Relaxed structures: HfSe

In HfSe, a fraction x of the Se atoms was replaced by Te. Every composition used one cell of 8 atoms with 4 of these sites, and the atoms and the lattice relaxed.

HfSe (I41md), relaxed in MS-B86bl (VASP):
{"group": "I4_1md", "cell": {"a": 3.538, "c": 12.221}, "sites": [["Hf", "4a", 0, 0, 0.75], ["Se", "4a", 0, 0, 0.333]]}

HfSe (started in I41md), relaxed in SCAN (VASP):
{"group": "Fdd2", "cell": {"a": 4.986, "b": 4.988, "c": 12.199}, "sites": [["Hf", "8a", 0, 0, 0.25], ["Se", "8a", 0, 0, 0.667]]}

HfSe (I41md), relaxed in HSE06 (our DFT code):
{"group": "I4_1md", "cell": {"a": 3.543, "c": 12.251}, "sites": [["Hf", "4a", 0, 0, 0.75], ["Se", "4a", 0, 0, 0.333]]}

HfSe (I41md), relaxed in N12-SX (VASP):
{"group": "I4_1md", "cell": {"a": 3.537, "c": 12.194}, "sites": [["Hf", "4a", 0, 0, 0.75], ["Se", "4a", 0, 0, 0.333]]}

Hf4TeSe3 (C2), relaxed in HSE06 (our DFT code):
{"group": "C2", "cell": {"a": 5.09, "b": 12.554, "c": 5.087, "beta": 90.07}, "sites": [["Hf", "2a", 0, 0.9958, 0], ["Hf", "2b", 0, 0.4945, 0.5], ["Hf", "4c", 0.2409, 0.2539, 0.742], ["Se", "2b", 0, 0.0813, 0.5], ["Se", "4c", 0.2463, 0.8331, 0.7523], ["Te", "2a", 0, 0.5863, 0]]}

Hf4TeSe3 (C2), relaxed in N12-SX (VASP):
{"group": "C2", "cell": {"a": 5.084, "b": 12.487, "c": 5.081, "beta": 90.05}, "sites": [["Hf", "2a", 0, 0.9959, 0], ["Hf", "2b", 0, 0.4945, 0.5], ["Hf", "4c", 0.2403, 0.254, 0.7414], ["Se", "2b", 0, 0.0812, 0.5], ["Se", "4c", 0.2459, 0.833, 0.7528], ["Te", "2a", 0, 0.5864, 0]]}

Hf2TeSe (Pc), relaxed in MS-B86bl (VASP):
{"group": "Pc", "cell": {"a": 5.188, "b": 5.181, "c": 6.812, "beta": 112.3}, "sites": [["Hf", "2a", 0.5132, 0.1179, 0.0026], ["Hf", "2a", 0.9898, 0.3638, 0.4985], ["Se", "2a", 0.9225, 0.1271, 0.8377], ["Te", "2a", 0.4086, 0.3784, 0.3292]]}

Hf2TeSe (Pc), relaxed in SCAN (VASP):
{"group": "Pc", "cell": {"a": 5.171, "b": 5.161, "c": 6.802, "beta": 112.21}, "sites": [["Hf", "2a", 0.5142, 0.1179, 0.0031], ["Hf", "2a", 0.9892, 0.3644, 0.4983], ["Se", "2a", 0.9224, 0.1264, 0.8375], ["Te", "2a", 0.4082, 0.3784, 0.3291]]}

Hf2TeSe (Pc), relaxed in HSE06 (our DFT code):
{"group": "Pc", "cell": {"a": 5.189, "b": 5.18, "c": 6.866, "beta": 112.16}, "sites": [["Hf", "2a", 0.5135, 0.1183, 0.0031], ["Hf", "2a", 0.9902, 0.3636, 0.499], ["Se", "2a", 0.9218, 0.1273, 0.8373], ["Te", "2a", 0.4084, 0.3781, 0.3286]]}

Hf2TeSe (Pc), relaxed in N12-SX (VASP):
{"group": "Pc", "cell": {"a": 5.187, "b": 5.179, "c": 6.83, "beta": 112.32}, "sites": [["Hf", "2a", 0.0103, 0.3624, 0.5013], ["Hf", "2a", 0.4858, 0.1181, 0.997], ["Se", "2a", 0.0776, 0.1283, 0.1622], ["Te", "2a", 0.5922, 0.3785, 0.6714]]}

Hf2TeSe (Pc), relaxed in LDA (SIESTA):
{"group": "Pc", "cell": {"a": 5.147, "b": 5.141, "c": 6.753, "beta": 112.38}, "sites": [["Hf", "2a", 0.5131, 0.1183, 0.0024], ["Hf", "2a", 0.9897, 0.3636, 0.4982], ["Se", "2a", 0.9227, 0.1273, 0.838], ["Te", "2a", 0.4085, 0.3779, 0.3294]]}

Hf4Te3Se (C2), relaxed in HSE06 (our DFT code):
{"group": "C2", "cell": {"a": 5.268, "b": 12.885, "c": 5.263, "beta": 90.63}, "sites": [["Hf", "2a", 0, 0.9976, 0], ["Hf", "2b", 0, 0.495, 0.5], ["Hf", "4c", 0.2398, 0.2543, 0.2412], ["Se", "2a", 0, 0.4193, 0], ["Te", "2b", 0, 0.9156, 0.5], ["Te", "4c", 0.2448, 0.6659, 0.2536]]}

Hf4Te3Se (C2), relaxed in N12-SX (VASP):
{"group": "C2", "cell": {"a": 5.268, "b": 12.799, "c": 5.263, "beta": 90.82}, "sites": [["Hf", "2a", 0, 0.9976, 0], ["Hf", "2b", 0, 0.4947, 0.5], ["Hf", "4c", 0.2392, 0.2541, 0.2405], ["Se", "2a", 0, 0.4198, 0], ["Te", "2b", 0, 0.9157, 0.5], ["Te", "4c", 0.2442, 0.666, 0.2544]]}

HfTe (I41md), relaxed in MS-B86bl (VASP):
{"group": "I4_1md", "cell": {"a": 3.77, "c": 12.964}, "sites": [["Hf", "4a", 0, 0, 0.75], ["Te", "4a", 0, 0, 0.333]]}

HfTe (I41md), relaxed in HSE06 (our DFT code):
{"group": "I4_1md", "cell": {"a": 3.783, "c": 13.004}, "sites": [["Hf", "4a", 0, 0, 0.75], ["Te", "4a", 0, 0, 0.333]]}

HfTe (I41md), relaxed in N12-SX (VASP):
{"group": "I4_1md", "cell": {"a": 3.783, "c": 12.911}, "sites": [["Hf", "4a", 0, 0, 0.7502], ["Te", "4a", 0, 0, 0.3328]]}
